Relaxed structures: BN

The amount of Co in BN was varied, by putting it in place of one B atom in cells of 54, 32 and 16 atoms. In each cell the atoms and the lattice relaxed.

Co substituting for B in BN (F-43m), 3.7% Co, spin-polarized, relaxed in r2SCAN (our DFT code):
{"group": "F-43m", "cell": {"a": 10.926}, "sites": [["B", "16e", 0.1666, 0.1666, 0.3334], ["B", "16e", 0.1666, 0.1666, 0.6666], ["B", "24f", 0, 0, 0.3333], ["B", "48h", 0.0013, 0.1683, 0.1683], ["Co", "4a", 0, 0, 0], ["N", "4d", 0.25, 0.25, 0.75], ["N", "16e", 0.0833, 0.0833, 0.4167], ["N", "16e", 0.094, 0.094, 0.094], ["N", "24g", 0.0832, 0.25, 0.25], ["N", "48h", 0.0831, 0.0831, 0.7499]]}

Co substituting for B in BN (F-43m), 3.7% Co, spin-polarized, relaxed in PBEsol (our DFT code):
{"group": "F-43m", "cell": {"a": 10.909}, "sites": [["B", "16e", 0.1666, 0.1666, 0.6666], ["B", "16e", 0.1666, 0.1666, 0.3334], ["B", "24f", 0, 0, 0.3333], ["B", "48h", 0.0009, 0.1682, 0.1682], ["Co", "4a", 0, 0, 0], ["N", "4d", 0.25, 0.25, 0.75], ["N", "16e", 0.0833, 0.0833, 0.4167], ["N", "16e", 0.0938, 0.0938, 0.0938], ["N", "24g", 0.0833, 0.25, 0.25], ["N", "48h", 0.0831, 0.0831, 0.7499]]}

Co substituting for B in BN (F-43m), 3.7% Co, spin-polarized, relaxed in r2SCAN+rVV10 (our DFT code):
{"group": "F-43m", "cell": {"a": 10.917}, "sites": [["B", "16e", 0.1666, 0.1666, 0.3334], ["B", "16e", 0.1666, 0.1666, 0.6666], ["B", "24f", 0, 0, 0.3333], ["B", "48h", 0.0012, 0.1683, 0.1683], ["Co", "4a", 0, 0, 0], ["N", "4d", 0.25, 0.25, 0.75], ["N", "16e", 0.0833, 0.0833, 0.4167], ["N", "16e", 0.094, 0.094, 0.094], ["N", "24g", 0.0832, 0.25, 0.25], ["N", "48h", 0.0831, 0.0831, 0.7499]]}

Co substituting for B in BN (F-43m), 6.25% Co, spin-polarized, relaxed in r2SCAN (our DFT code):
{"group": "I-43m", "cell": {"a": 7.327}, "sites": [["B", "6b", 0, 0, 0.5], ["B", "24g", 0.0033, 0.2532, 0.7468], ["Co", "2a", 0, 0, 0], ["N", "8c", 0.1419, 0.1419, 0.8581], ["N", "24g", 0.1222, 0.1222, 0.3749]]}

Co substituting for B in BN (F-43m), 6.25% Co, spin-polarized, relaxed in PBEsol (our DFT code):
{"group": "I-43m", "cell": {"a": 7.313}, "sites": [["B", "6b", 0, 0, 0.5], ["B", "24g", 0.0026, 0.2531, 0.7469], ["Co", "2a", 0, 0, 0], ["N", "8c", 0.1415, 0.1415, 0.8585], ["N", "24g", 0.1223, 0.1223, 0.375]]}

Co substituting for B in BN (F-43m), 6.25% Co, spin-polarized, relaxed in r2SCAN+rVV10 (our DFT code):
{"group": "I-43m", "cell": {"a": 7.32}, "sites": [["B", "6b", 0, 0, 0.5], ["B", "24g", 0.0032, 0.2532, 0.7468], ["Co", "2a", 0, 0, 0], ["N", "8c", 0.1419, 0.1419, 0.8581], ["N", "24g", 0.1222, 0.1222, 0.3749]]}

Co substituting for B in BN (F-43m), 12.5% Co, spin-polarized, relaxed in r2SCAN (our DFT code):
{"group": "F-43m", "cell": {"a": 7.445}, "sites": [["B", "4b", 0, 0, 0.5], ["B", "24g", 0.0029, 0.25, 0.25], ["Co", "4a", 0, 0, 0], ["N", "16e", 0.1244, 0.1244, 0.6244], ["N", "16e", 0.1368, 0.1368, 0.1368]]}

Co substituting for B in BN (F-43m), 12.5% Co, spin-polarized, relaxed in PBEsol (our DFT code):
{"group": "F-43m", "cell": {"a": 7.424}, "sites": [["B", "4b", 0, 0, 0.5], ["B", "24g", 0.002, 0.25, 0.25], ["Co", "4a", 0, 0, 0], ["N", "16e", 0.1245, 0.1245, 0.6245], ["N", "16e", 0.1368, 0.1368, 0.1368]]}

Co substituting for B in BN (F-43m), 12.5% Co, spin-polarized, relaxed in r2SCAN+rVV10 (our DFT code):
{"group": "F-43m", "cell": {"a": 7.438}, "sites": [["B", "4b", 0, 0, 0.5], ["B", "24g", 0.0028, 0.25, 0.25], ["Co", "4a", 0, 0, 0], ["N", "16e", 0.1244, 0.1244, 0.6244], ["N", "16e", 0.1368, 0.1368, 0.1368]]}

Co substituting for B in BN (F-43m), 12.5% Co, spin-polarized, relaxed in LDA (CP2K):
{"group": "F-43m", "cell": {"a": 7.378}, "sites": [["B", "4b", 0, 0, 0.5], ["B", "24g", 0.0019, 0.25, 0.25], ["Co", "4a", 0, 0, 0], ["N", "16e", 0.1245, 0.1245, 0.6245], ["N", "16e", 0.1367, 0.1367, 0.1367]]}
